Sc3UCu8Si8 (I4mm)

Sc3UCu8Si8 was modelled from UAu2Si2 (P4/nmm) by replacing Au by Cu, then replacing 75% of the U by Sc in an ordered pattern.

Method
The DFT code relaxed the cell in PBEsol, with the DFT code's soft PAW datasets, plane waves to 420 eV, Gaussian smearing of 0.1 eV. A copy was also relaxed with the machine-learned potential PET-OMat-S.

Computing times, on virtual CPUs of a shared AMD EPYC server
Method | k-points | One run
PBEsol | 6×6×6 | 2.6 min on 8 CPUs
PET-OMat-S | n/a | under 1 s on 1 CPU
One run is the wall time to compute the 20-atom cell from scratch, at fixed geometry with those k-points, plus any analysis of its bands, orbitals and charges, which differs between methods.

In compounds of U, Np and Pu the orbital moment opposes the spin and is usually the larger, so a spin moment doesn't compare with a measured moment. Several 5f metals to which DFT gives moments, such as δ-Pu and UAl2, really have no magnetic order. Spin-orbit coupling is left out of the properties listed below, though it is strong in a 5f shell. Spin-orbit coupling splits 5f bands by about 1 eV, so the gaps, masses and densities of states of a method without it are rough. PBEsol: Without a Hubbard U, the 5f levels lie too near the Fermi level, and PBEsol's volumes for magnetic 5f compounds are typically 4 to 5% below the measured ones. The density of states is a broadened average over interpolated bands, and can be 20% or more from the value at the Fermi level itself. The spins were started parallel, and another order may lie lower.

Properties
Method | Formation energy (eV/atom) | Spin moment per atom (μB) | Volume per atom (Å³) | Density of states within 0.4 eV of E_F (states/eV per atom)
PBEsol | −0.427 | 0.10 | 14.55 | 0.61
PET-OMat-S | −0.372 | n/a | 15.06 | n/a

It has no band gap in PBEsol. r2SCAN in a DFT program has no result, as it didn't converge within the allowed steps.

Stability
At 0 K, PET-OMat-S finds it unstable against strain. Its PBEsol energy of mixing from UCu2Si2 and ScCu2Si2 in the P4/nmm structure is +8 meV/atom.

Structure
data_Sc3UCu8Si8
_symmetry_space_group_name_H-M 'I4mm'
_symmetry_Int_Tables_number 107
_cell_length_a 5.401
_cell_length_b 5.401
_cell_length_c 19.943
_cell_angle_alpha 90
_cell_angle_beta 90
_cell_angle_gamma 90
loop_
_atom_site_label
_atom_site_fract_x
_atom_site_fract_y
_atom_site_fract_z
Si1 0.2517 0.2517 0.4991
Si2 0 0.5 0.1823
Si3 0 0 0.3194
Si4 0 0 0.8178
Cu1 0.2485 0.2485 0.251
Cu2 0 0.5 0.0687
Cu3 0 0 0.4323
Cu4 0 0 0.9302
Sc1 0 0.5 0.3713
Sc2 0 0 0.6307
U1 0 0 0.1242